Relaxed structures: Al2PSb

Hydrostatic pressure was applied to Al2PSb. The atoms and the lattice relaxed at each pressure.

Al2PSb (R3m), relaxed in r2SCAN (VASP):
{"group": "R3m", "cell": {"a": 4.117, "c": 40.515}, "sites": [["Al", "3a", 0, 0, 0.2498], ["Al", "3a", 0, 0, 0.5075], ["Al", "3a", 0, 0, 0.7497], ["Al", "3a", 0, 0, 0.9921], ["P", "3a", 0, 0, 0.1912], ["P", "3a", 0, 0, 0.9336], ["Sb", "3a", 0, 0, 0.4418], ["Sb", "3a", 0, 0, 0.6843]]}

Al2PSb (R3m), at 1 GPa, relaxed in r2SCAN (VASP):
{"group": "R3m", "cell": {"a": 4.097, "c": 40.339}, "sites": [["Al", "3a", 0, 0, 0.2498], ["Al", "3a", 0, 0, 0.5076], ["Al", "3a", 0, 0, 0.7497], ["Al", "3a", 0, 0, 0.992], ["P", "3a", 0, 0, 0.1912], ["P", "3a", 0, 0, 0.9335], ["Sb", "3a", 0, 0, 0.4419], ["Sb", "3a", 0, 0, 0.6843]]}

Al2PSb (R3m), at 2 GPa, relaxed in r2SCAN (VASP):
{"group": "R3m", "cell": {"a": 4.078, "c": 40.174}, "sites": [["Al", "3a", 0, 0, 0.0081], ["Al", "3a", 0, 0, 0.2503], ["Al", "3a", 0, 0, 0.4923], ["Al", "3a", 0, 0, 0.7502], ["P", "3a", 0, 0, 0.0666], ["P", "3a", 0, 0, 0.8089], ["Sb", "3a", 0, 0, 0.3156], ["Sb", "3a", 0, 0, 0.558]]}

Al2PSb (R3m), at 3 GPa, relaxed in r2SCAN (VASP):
{"group": "R3m", "cell": {"a": 4.06, "c": 40.018}, "sites": [["Al", "3a", 0, 0, 0.0082], ["Al", "3a", 0, 0, 0.2503], ["Al", "3a", 0, 0, 0.4923], ["Al", "3a", 0, 0, 0.7502], ["P", "3a", 0, 0, 0.0667], ["P", "3a", 0, 0, 0.8089], ["Sb", "3a", 0, 0, 0.3156], ["Sb", "3a", 0, 0, 0.5579]]}

Al2PSb (R3m), at 3 GPa, relaxed in PBEsol (VASP):
{"group": "R3m", "cell": {"a": 4.051, "c": 39.922}, "sites": [["Al", "3a", 0, 0, 0.0083], ["Al", "3a", 0, 0, 0.2503], ["Al", "3a", 0, 0, 0.4921], ["Al", "3a", 0, 0, 0.7501], ["P", "3a", 0, 0, 0.067], ["P", "3a", 0, 0, 0.809], ["Sb", "3a", 0, 0, 0.3156], ["Sb", "3a", 0, 0, 0.5577]]}

Al2PSb (R3m), at 4 GPa, relaxed in r2SCAN (VASP):
{"group": "R3m", "cell": {"a": 4.043, "c": 39.87}, "sites": [["Al", "3a", 0, 0, 0.2498], ["Al", "3a", 0, 0, 0.5078], ["Al", "3a", 0, 0, 0.7497], ["Al", "3a", 0, 0, 0.9918], ["P", "3a", 0, 0, 0.1911], ["P", "3a", 0, 0, 0.9332], ["Sb", "3a", 0, 0, 0.4422], ["Sb", "3a", 0, 0, 0.6844]]}
